Relaxed structures: Ti2NbN3

Films of Ti2NbN3 with (10-10) faces were cut to different thicknesses. Each has the bulk's composition, and bare surfaces. Indices refer to the conventional cell of the ordered crystal (P-3m1). On the cubic axes of the simpler crystal in which Ti and Nb aren't told apart, (10-10) is of the type {211}. The in-plane lattice was held at the bulk's, and all atoms relaxed.

The (10-10) surface of Ti2NbN3 (P-3m1), 5.2 Å film, relaxed in PBEsol (Quantum ESPRESSO):
12
Lattice="3.0034 0 0 0 7.4488 0 0 0 17.3368" pbc="T T F"
N 0 6.326 6.513
Ti 0 2.472 6.803
N 1.502 3.651 7.338
Nb 1.502 7.248 7.283
Ti 0 4.882 8.102
N 0 1.267 8.294
N 1.502 6.182 9.043
Ti 1.502 2.567 9.235
N 0 3.798 9.999
Nb 0 0.201 10.054
Ti 1.502 4.976 10.533
N 1.502 1.123 10.823

The (10-10) surface of Ti2NbN3 (P-3m1), 7.8 Å film, relaxed in PBEsol (Quantum ESPRESSO):
18
Lattice="3.0034 0 0 0 7.4488 0 0 0 19.9388" pbc="T T F"
N 0 6.284 6.605
Ti 0 2.509 6.784
Nb 1.502 7.302 7.254
N 1.502 3.664 7.362
Ti 0 4.868 8.205
N 0 1.289 8.261
N 1.502 6.159 9.024
Ti 1.502 2.496 9.195
Nb 0 0 9.969
N 0 3.724 9.969
Ti 1.502 4.952 10.744
N 1.502 1.289 10.915
Ti 0 2.581 11.733
N 0 6.159 11.678
N 1.502 3.785 12.577
Nb 1.502 0.146 12.685
Ti 0 4.94 13.154
N 0 1.165 13.334

The (10-10) surface of Ti2NbN3 (P-3m1), 10.4 Å film, relaxed in PBEsol (Quantum ESPRESSO):
24
Lattice="3.0034 0 0 0 7.4488 0 0 0 22.5409" pbc="T T F"
N 0 6.243 6.592
Ti 0 2.51 6.768
Nb 1.502 7.251 7.259
N 1.502 3.677 7.359
N 0 1.285 8.211
Ti 0 4.845 8.208
N 1.502 6.154 9.06
Ti 1.502 2.481 9.168
Nb 0 0.066 9.918
N 0 3.723 9.979
N 1.502 1.302 10.902
Ti 1.502 4.937 10.862
N 0 6.147 11.639
Ti 0 2.511 11.679
N 1.502 3.725 12.562
Nb 1.502 7.383 12.623
Ti 0 4.967 13.373
N 0 1.295 13.481
Ti 1.502 2.604 14.333
N 1.502 6.164 14.329
N 0 3.771 15.182
Nb 0 0.198 15.282
Ti 1.502 4.939 15.773
N 1.502 1.205 15.949
